Relaxed structures: MnB4

In MnB4, every B atom was replaced by C, P or Ga. Each began in the structure of MnB4, and the atoms and the lattice relaxed within its symmetry.

MnGa4 (Pnnm), spin-polarized, not the ground state, unstable to distortion according to a learned potential, relaxed in PBEsol:
{"group": "Pnnm", "cell": {"a": 5.773, "b": 7.057, "c": 4.198}, "sites": [["Ga", "4g", 0.1656, 0.3641, 0], ["Ga", "4g", 0.1931, 0.1906, 0.5], ["Mn", "2a", 0, 0, 0]]}

MnGa4 (Pnnm), spin-polarized, not the ground state, unstable to distortion according to a learned potential, relaxed in r2SCAN (doubtful: it relaxed to a cell whose proportions differ from the given one's by over 8%):
{"group": "Pnnm", "cell": {"a": 6.271, "b": 7.041, "c": 4.206}, "sites": [["Ga", "4g", 0.1478, 0.3631, 0], ["Ga", "4g", 0.223, 0.193, 0.5], ["Mn", "2a", 0, 0, 0]]}

MnGa4 (Pnnm), spin-polarized, not the ground state, unstable to distortion according to a learned potential, relaxed in HSE06 (doubtful):
{"group": "Pnnm", "cell": {"a": 6.168, "b": 7.3, "c": 4.255}, "sites": [["Ga", "4g", 0.161, 0.3744, 0], ["Ga", "4g", 0.2186, 0.2008, 0.5], ["Mn", "2a", 0, 0, 0]]}

MnC4 (Pnnm), held on the lattice of MnB4, spin-polarized, relaxed in PBEsol:
{"group": "Pnnm", "cell": {"a": 4.566, "b": 5.333, "c": 2.918}, "sites": [["C", "4g", 0.0314, 0.3258, 0], ["C", "4g", 0.2311, 0.5254, 0], ["Mn", "2a", 0, 0, 0]]}
